Relaxed structures: ZrVSe4

Films of ZrVSe4 were cut with (001) or (100) faces. Each has the bulk's composition, and bare surfaces. Indices refer to the conventional cell of the ordered crystal (P21). The in-plane lattice was held at the bulk's, and all atoms relaxed.

The (001) surface of ZrVSe4 (P21), 13.1 Å film, spin-polarized, relaxed in PBEsol:
24
Lattice="5.5636 0 0 0 6.5384 0 0 0 25.2446" pbc="T T F"
Se 4.853 6.201 6.372
Zr 1.695 0.184 7.077
Se 3.487 1.867 7.933
Se 2.583 4.553 7.886
V 4.306 6.173 8.987
Se 0.881 0.678 9.414
Se 5.401 4.01 9.663
V 1.99 2.932 9.796
Se 3.755 1.331 10.823
Se 2.74 5.158 10.797
Zr 4.364 3.52 12.163
Se 1.432 2.624 12.316
Se 0.005 5.894 12.928
Zr 2.636 0.251 13.082
Se 4.26 1.889 14.447
Se 3.245 4.6 14.422
V 5.01 6.201 15.449
Se 1.599 0.741 15.582
Se 0.556 3.947 15.831
V 2.694 2.904 16.257
Se 3.514 5.136 17.312
Se 4.417 1.284 17.358
Zr 5.305 3.453 18.167
Se 2.147 2.932 18.873

The (100) surface of ZrVSe4 (P21), 11.1 Å film, spin-polarized, relaxed in PBEsol:
24
Lattice="6.5384 0 0 0 6.5584 0 0 0 22.939" pbc="T T F"
Se 5.589 2.524 6.761
Se 4.328 5.986 6.766
Se 1.934 1.567 7.363
Se 1.235 5.015 7.384
Zr 3.536 3.675 7.98
V 6.237 0.359 8.053
V 2.989 6.414 8.942
Zr 0.266 3.097 9.133
Se 4.491 1.719 9.639
Se 5.211 5.24 9.673
Se 1.072 0.762 10.229
Se 2.342 4.29 10.353
Se 5.611 3.08 12.586
Se 4.341 0.05 12.71
Se 1.942 2.131 13.266
Se 1.222 5.652 13.3
Zr 3.536 4.273 13.806
V 6.258 0.957 13.997
V 2.968 0.453 14.886
Zr 0.266 3.696 14.959
Se 4.504 2.355 15.555
Se 5.203 5.804 15.576
Se 1.059 1.384 16.173
Se 2.32 4.846 16.178
